Relaxed structures: LaCO

In LaCO, one C atom in 8 was replaced by Si or P. All runs used one cell of 24 atoms, in which the atoms and the lattice relaxed.

LaCO (C2/m), relaxed in HSE06:
{"group": "C2/m", "cell": {"a": 7.058, "b": 3.995, "c": 7.345, "beta": 95.34}, "sites": [["C", "4i", 0.0394, 0.5, 0.4276], ["La", "4i", 0.1837, 0, 0.2068], ["O", "4i", 0.1528, 0, 0.8797]]}

LaCO (C2/m), relaxed in r2SCAN+D3(BJ)-ATM:
{"group": "C2/m", "cell": {"a": 7.077, "b": 3.99, "c": 7.323, "beta": 95.65}, "sites": [["C", "4i", 0.0421, 0.5, 0.4289], ["La", "4i", 0.1845, 0, 0.2084], ["O", "4i", 0.1519, 0, 0.8789]]}

P substituting for C in LaCO (C2/m), 1 in 8, spin-polarized, relaxed in HSE06:
24
Lattice="0 -8.0296 0 -7.0806 -4.0148 0.0389 0.7199 -4.0148 -7.4332" pbc="T T T"
O -0.464 -12.044 -6.566
O -0.389 -8.03 -6.594
O -4.011 -14.061 -6.489
O -4.011 -10.028 -6.489
La -1.637 -10.025 -5.909
La -5.258 -8.03 -5.858
La -1.637 -6.034 -5.909
La -5.197 -12.044 -5.85
C -2.493 -8.03 -4.364
C -6.418 -14.072 -4.202
C -2.856 -12.044 -4.21
C -6.418 -10.017 -4.202
P -3.715 -8.03 -3.31
C 0.057 -6.045 -3.15
C -3.52 -4.015 -3.151
C 0.057 -1.985 -3.15
La -1.188 -8.03 -1.549
La -1.143 -4.015 -1.535
La -4.747 -10.097 -1.406
La -4.747 -5.962 -1.406
O -2.387 -6.004 -0.88
O -2.387 -2.025 -0.88
O -5.874 -8.03 -0.848
O -5.946 -4.015 -0.826

P substituting for C in LaCO (C2/m), 1 in 8, spin-polarized, relaxed in PBEsol:
24
Lattice="0 -7.9661 0 -7.0311 -3.983 0.0556 0.7327 -3.983 -7.3481" pbc="T T T"
O -0.446 -11.949 -6.483
O -0.37 -7.966 -6.504
O -3.961 -13.947 -6.398
O -3.961 -9.951 -6.398
La -5.14 -11.949 -5.756
La -1.608 -9.946 -5.82
La -5.201 -7.966 -5.775
La -1.608 -5.986 -5.82
C -2.462 -7.966 -4.307
C -2.814 -11.949 -4.16
C -6.333 -13.975 -4.137
C -6.333 -9.924 -4.137
P -3.693 -7.966 -3.247
C 0.048 -6.003 -3.115
C -3.499 -3.983 -3.1
C 0.048 -1.963 -3.115
La -1.18 -7.966 -1.542
La -1.138 -3.983 -1.525
La -4.716 -10.018 -1.393
La -4.716 -5.914 -1.393
O -2.374 -5.955 -0.873
O -2.374 -2.011 -0.873
O -5.838 -7.966 -0.832
O -5.909 -3.983 -0.81

P substituting for C in LaCO (C2/m), 1 in 8, spin-polarized, relaxed in r2SCAN:
24
Lattice="0 -8.0446 0 -7.1089 -4.0223 0.0417 0.7256 -4.0223 -7.4434" pbc="T T T"
O -0.463 -12.067 -6.573
O -0.386 -8.045 -6.601
O -4.022 -14.088 -6.494
O -4.022 -10.046 -6.494
La -1.642 -10.045 -5.911
La -5.277 -8.045 -5.859
La -1.642 -6.044 -5.911
La -5.216 -12.067 -5.849
C -2.5 -8.045 -4.373
C -6.438 -14.096 -4.204
C -2.86 -12.067 -4.212
C -6.438 -10.038 -4.204
P -3.721 -8.045 -3.31
C 0.052 -6.055 -3.157
C -3.539 -4.022 -3.158
C 0.052 -1.989 -3.157
La -1.19 -8.045 -1.555
La -1.147 -4.022 -1.541
La -4.767 -10.116 -1.412
La -4.767 -5.973 -1.412
O -2.398 -6.015 -0.881
O -2.398 -2.029 -0.881
O -5.9 -8.045 -0.847
O -5.972 -4.022 -0.825

P substituting for C in LaCO (C2/m), 1 in 8, spin-polarized, relaxed in r2SCAN+D3(BJ)-ATM:
24
Lattice="0 -8.0189 0 -7.0962 -4.0095 0.0475 0.7305 -4.0095 -7.4163" pbc="T T T"
O -0.379 -8.019 -6.572
O -4.007 -14.044 -6.463
O -0.458 -12.028 -6.546
O -4.007 -10.013 -6.463
La -1.633 -10.013 -5.883
La -1.633 -6.025 -5.883
La -5.201 -12.028 -5.818
La -5.265 -8.019 -5.834
C -2.477 -8.019 -4.338
C -6.414 -14.052 -4.181
C -2.844 -12.028 -4.19
C -6.414 -10.005 -4.181
P -3.715 -8.019 -3.297
C 0.049 -6.035 -3.149
C -3.538 -4.009 -3.147
C 0.049 -1.984 -3.149
La -1.19 -8.019 -1.556
La -1.146 -4.009 -1.539
La -4.758 -10.084 -1.407
La -4.758 -5.954 -1.407
O -2.397 -5.995 -0.88
O -2.397 -2.024 -0.88
O -5.891 -8.019 -0.841
O -5.966 -4.009 -0.821
